Relaxed structures: LiBiCl4

Sheets with different numbers of (100) layers were taken from layered LiBiCl4, stacked as in the bulk. Indices refer to the conventional cell of the ordered crystal (C2/m). On the hexagonal axes of the simpler crystal in which Li and Bi aren't told apart, (100) is of the type {0001}. Each sheet stands free in vacuum, and its atoms and in-plane lattice relaxed.

A sheet of LiBiCl4 (C2/m), 3 layers, relaxed in PBE+D3(BJ) (Quantum ESPRESSO):
18
Lattice="3.9249 0 0 0 6.6442 0 0 0 27.8752" pbc="T T F"
Cl 0 4.491 6.462
Cl 1.962 1.029 6.651
Bi 1.962 3.329 8.013
Li 0 0.004 8.058
Cl 1.962 5.626 9.401
Cl 0 2.163 9.564
Cl 1.962 3.491 12.398
Cl 0 0.018 12.563
Bi 0 2.316 13.938
Li 1.962 5.638 13.938
Cl 0 4.615 15.312
Cl 1.962 1.142 15.478
Cl 0 2.47 18.311
Cl 1.962 5.651 18.474
Li 0 4.628 19.817
Bi 1.962 1.304 19.862
Cl 1.962 3.604 21.224
Cl 0 0.142 21.413
